Relaxed structures: LaYNi4Sn2

Films of LaYNi4Sn2 with (11-20) faces were cut to different thicknesses. Each has the bulk's composition, and bare surfaces. The in-plane lattice was held at the bulk's, and all atoms relaxed.

The (11-20) surface of LaYNi4Sn2 (P-6m2), 4.3 Å film, relaxed in r2SCAN:
16
Lattice="9.1946 0 0 0 7.5352 0 0 0 15.1714" pbc="T T F"
La 0 3.753 6.253
Y 4.597 1.321 6.486
Sn 2.355 6.301 6.619
Sn 6.839 6.301 6.619
Ni 3.407 3.986 6.75
Ni 5.787 3.986 6.75
Ni 1.185 0.99 6.887
Ni 8.009 0.99 6.887
Ni 1.185 4.758 8.284
Ni 8.009 4.758 8.284
Ni 3.407 0.219 8.422
Ni 5.787 0.219 8.422
Sn 2.355 2.533 8.552
Sn 6.839 2.533 8.552
Y 4.597 5.089 8.685
La 0 7.52 8.919

The (11-20) surface of LaYNi4Sn2 (P-6m2), 4.3 Å film, relaxed in PBEsol:
16
Lattice="8.8527 0 0 0 7.525 0 0 0 15.1714" pbc="T T F"
La 0 3.688 6.269
Y 4.426 1.354 6.489
Sn 2.27 6.294 6.531
Sn 6.583 6.294 6.531
Ni 3.234 3.946 6.76
Ni 5.618 3.946 6.76
Ni 1.189 1.035 6.881
Ni 7.663 1.035 6.881
Ni 1.189 4.797 8.29
Ni 7.663 4.797 8.29
Ni 3.234 0.183 8.412
Ni 5.618 0.183 8.412
Sn 2.27 2.532 8.641
Sn 6.583 2.532 8.641
Y 4.426 5.117 8.682
La 0 7.45 8.902

The (11-20) surface of LaYNi4Sn2 (P-6m2), 6.5 Å film, relaxed in r2SCAN:
24
Lattice="9.1946 0 0 0 7.5352 0 0 0 17.3428" pbc="T T F"
La 0 3.696 6.436
Sn 2.396 6.228 6.491
Sn 6.798 6.228 6.491
Y 4.597 1.276 6.589
Ni 1.84 1.155 6.707
Ni 7.355 1.155 6.707
Ni 3.274 3.836 6.68
Ni 5.921 3.836 6.68
Ni 3.059 0.003 8.671
Ni 6.136 0.003 8.671
La 0 0.064 8.671
Sn 2.344 2.619 8.671
Sn 6.851 2.619 8.671
Ni 1.493 5.045 8.671
Ni 7.702 5.045 8.671
Y 4.597 5.138 8.671
Ni 1.84 1.155 10.636
Ni 7.355 1.155 10.636
Ni 3.274 3.836 10.663
Ni 5.921 3.836 10.663
Y 4.597 1.276 10.754
La 0 3.696 10.907
Sn 2.396 6.228 10.852
Sn 6.798 6.228 10.852

The (11-20) surface of LaYNi4Sn2 (P-6m2), 6.5 Å film, relaxed in PBEsol:
24
Lattice="8.8527 0 0 0 7.525 0 0 0 17.3428" pbc="T T F"
La 0 3.691 6.387
Sn 2.32 6.256 6.505
Sn 6.532 6.256 6.505
Y 4.426 1.31 6.57
Ni 1.546 1.154 6.697
Ni 7.306 1.154 6.697
Ni 3.094 3.836 6.683
Ni 5.758 3.836 6.683
Ni 3.024 0.028 8.671
Ni 5.829 0.028 8.671
Sn 2.242 2.556 8.671
Sn 6.611 2.556 8.671
Ni 1.465 5.009 8.671
Ni 7.388 5.009 8.671
Y 4.426 5.084 8.671
La 0 7.522 8.671
Ni 1.546 1.154 10.645
Ni 7.306 1.154 10.645
Ni 3.094 3.836 10.66
Ni 5.758 3.836 10.66
Y 4.426 1.31 10.773
Sn 2.32 6.256 10.838
Sn 6.532 6.256 10.838
La 0 3.691 10.956

The (11-20) surface of LaYNi4Sn2 (P-6m2), 8.7 Å film, relaxed in r2SCAN:
32
Lattice="9.1946 0 0 0 7.5352 0 0 0 19.5142" pbc="T T F"
La 0 3.705 6.352
Sn 2.552 6.28 6.398
Sn 6.642 6.28 6.398
Y 4.597 1.423 6.611
Ni 1.974 1.244 6.7
Ni 7.221 1.244 6.7
Ni 2.608 3.733 6.677
Ni 6.587 3.733 6.677
La 0 0.011 8.447
Ni 1.595 5.045 8.577
Y 4.597 4.979 8.623
Ni 7.6 5.045 8.577
Ni 3.198 7.526 8.613
Ni 5.996 7.526 8.613
Sn 2.346 2.51 8.854
Sn 6.849 2.51 8.854
Sn 2.346 6.278 10.66
Sn 6.849 6.278 10.66
Y 4.597 1.211 10.891
Ni 1.595 1.278 10.938
Ni 7.6 1.278 10.938
Ni 3.198 3.758 10.901
Ni 5.996 3.758 10.901
La 0 3.778 11.067
Ni 1.974 5.011 12.814
Ni 7.221 5.011 12.814
Ni 2.608 7.5 12.837
Ni 6.587 7.5 12.837
Y 4.597 5.19 12.903
Sn 2.552 2.513 13.116
Sn 6.642 2.513 13.116
La 0 7.472 13.162

The (11-20) surface of LaYNi4Sn2 (P-6m2), 8.7 Å film, relaxed in PBEsol:
32
Lattice="8.8527 0 0 0 7.525 0 0 0 19.5142" pbc="T T F"
La 0 3.683 6.359
Sn 2.492 6.278 6.398
Sn 6.361 6.278 6.398
Y 4.426 1.451 6.588
Ni 1.815 1.232 6.711
Ni 7.038 1.232 6.711
Ni 2.625 3.754 6.71
Ni 6.228 3.754 6.71
La 0 0.003 8.441
Y 4.426 4.949 8.638
Ni 1.454 5.021 8.573
Ni 7.399 5.021 8.573
Ni 3.084 7.523 8.613
Ni 5.769 7.523 8.613
Sn 2.233 2.504 8.856
Sn 6.62 2.504 8.856
Sn 2.233 6.267 10.659
Sn 6.62 6.267 10.659
Y 4.426 1.187 10.876
Ni 1.454 1.258 10.941
Ni 7.399 1.258 10.941
Ni 3.084 3.76 10.901
Ni 5.769 3.76 10.901
La 0 3.766 11.073
Ni 1.815 4.995 12.804
Ni 7.038 4.995 12.804
Ni 2.625 7.516 12.804
Ni 6.228 7.516 12.804
Y 4.426 5.214 12.926
Sn 2.492 2.515 13.116
Sn 6.361 2.515 13.116
La 0 7.445 13.156

The (11-20) surface of LaYNi4Sn2 (P-6m2), 10.9 Å film, relaxed in r2SCAN:
40
Lattice="9.1946 0 0 0 7.5352 0 0 0 21.6856" pbc="T T F"
La 0 3.693 6.34
Sn 2.513 6.287 6.397
Sn 6.681 6.287 6.397
Ni 2.578 3.726 6.646
Ni 6.616 3.726 6.646
Ni 1.961 1.26 6.663
Ni 7.234 1.26 6.663
Y 4.597 1.354 6.676
La 0 7.502 8.481
Y 4.597 5.028 8.611
Ni 1.797 5.062 8.643
Ni 7.398 5.062 8.643
Ni 3.053 7.509 8.668
Ni 6.142 7.509 8.668
Sn 2.354 2.502 8.831
Sn 6.841 2.502 8.831
Ni 1.531 1.174 10.843
Y 4.597 1.239 10.843
Ni 7.664 1.174 10.843
Ni 3.192 3.843 10.843
Ni 6.002 3.843 10.843
La 0 3.885 10.843
Sn 2.402 6.294 10.843
Sn 6.792 6.294 10.843
Sn 2.354 2.502 12.854
Sn 6.841 2.502 12.854
Ni 1.797 5.062 13.043
Ni 7.398 5.062 13.043
Ni 3.053 7.509 13.018
Ni 6.142 7.509 13.018
Y 4.597 5.028 13.075
La 0 7.502 13.205
Ni 1.961 1.26 15.023
Ni 7.234 1.26 15.023
Y 4.597 1.354 15.01
Ni 2.578 3.726 15.04
Ni 6.616 3.726 15.04
La 0 3.693 15.345
Sn 2.513 6.287 15.289
Sn 6.681 6.287 15.289

The (11-20) surface of LaYNi4Sn2 (P-6m2), 10.9 Å film, relaxed in PBEsol:
40
Lattice="8.8527 0 0 0 7.525 0 0 0 21.6856" pbc="T T F"
La 0 3.695 6.387
Sn 2.507 6.294 6.394
Sn 6.345 6.294 6.394
Y 4.426 1.405 6.636
Ni 1.787 1.24 6.671
Ni 7.065 1.24 6.671
Ni 2.614 3.755 6.675
Ni 6.239 3.755 6.675
La 0 7.472 8.468
Y 4.426 4.974 8.636
Ni 1.64 5.052 8.629
Ni 7.213 5.052 8.629
Ni 2.997 7.499 8.675
Ni 5.856 7.499 8.675
Sn 2.239 2.487 8.811
Sn 6.614 2.487 8.811
Ni 1.447 1.167 10.843
Ni 7.405 1.167 10.843
Y 4.426 1.254 10.843
Ni 3.046 3.819 10.843
Ni 5.807 3.819 10.843
La 0 3.867 10.843
Sn 2.308 6.281 10.843
Sn 6.545 6.281 10.843
Sn 2.239 2.487 12.874
Sn 6.614 2.487 12.874
Y 4.426 4.974 13.05
Ni 2.997 7.499 13.011
Ni 5.856 7.499 13.011
Ni 1.64 5.052 13.057
Ni 7.213 5.052 13.057
La 0 7.472 13.218
Ni 1.787 1.24 15.014
Ni 7.065 1.24 15.014
Y 4.426 1.405 15.049
Ni 2.614 3.755 15.011
Ni 6.239 3.755 15.011
La 0 3.695 15.298
Sn 2.507 6.294 15.291
Sn 6.345 6.294 15.291
